Mo3W3Ge2 (R-3)

Mo3W3Ge2 was built from Mo3Ge (Pm-3n) by making a 2 + 2 superlattice of Mo and W (111) planes.

Method
We optimised the atoms and lattice with plane-wave r2SCAN in VASP, keeping the symmetry. For comparison we relaxed it with PBEsol (Quantum ESPRESSO) and the machine-learned potential PET-MAD-S 1.6.

Computing times, on virtual CPUs of a shared Intel Xeon server
Method | k-points | One run
r2SCAN (VASP) | 6×6×6 | not given
r2SCAN (GPAW) | 6×6×6 | 8.7 min on 8 CPUs
PBEsol (Quantum ESPRESSO) | 6×6×6 | not given
r2SCAN-L (VASP) | 6×6×6 | not given
PET-MAD-S 1.6 | n/a | under 1 s on 1 CPU
PBEsol+DMFT (w2dynamics) | 6×6×6 | not given
One run is the wall time to compute the 16-atom cell from scratch, at fixed geometry with those k-points, plus any analysis of its bands, orbitals and charges, which differs between methods. DMFT's k-points and times are for primitive cells, which can have fewer atoms, and one run covers its bands and all the iterations of its loop.

The density of states is a broadened average over interpolated bands, and can be 20% or more from the value at the Fermi level itself.

Structure
data_Mo3W3Ge2
_symmetry_space_group_name_H-M 'R-3'
_symmetry_Int_Tables_number 148
_cell_length_a 7.004
_cell_length_b 7.004
_cell_length_c 17.172
_cell_angle_alpha 90
_cell_angle_beta 90
_cell_angle_gamma 120
loop_
_atom_site_label
_atom_site_fract_x
_atom_site_fract_y
_atom_site_fract_z
Ge1 0 0 0
Ge2 0 0 0.5
Ge3 0 0 0.2504
W1 0.2479 0.2498 0.1251
Mo1 0.0813 0.4165 0.0417

Properties
Property | Method and value
Formation energy (eV/atom) | r2SCAN gives 0.009, PBEsol gives −0.050, PET-MAD-S 1.6 gives 0.005
Volume per atom (Å³) | r2SCAN gives 15.20, PBEsol gives 14.92, PET-MAD-S 1.6 gives 15.15
Bulk modulus (GPa) | PET-MAD-S 1.6 gives 218
Density of states within 0.4 eV of E_F (states/eV per atom) | r2SCAN gives 0.46, PBEsol gives 0.47

It has no band gap in r2SCAN, and the states at the Fermi level are mainly Mo d and W d. Dynamical mean-field theory (PBEsol+DMFT in w2dynamics; U = 3.2 eV and J = 0.53 eV on Mo d) describes the paramagnet at 600 K. Such results depend on U and J. The paramagnet is a Fermi liquid. It has a mass enhancement of 1.1 and no large unscreened d moment.

Stability
At 0 K, PET-MAD-S 1.6 finds no imaginary vibration in a supercell of 64 atoms.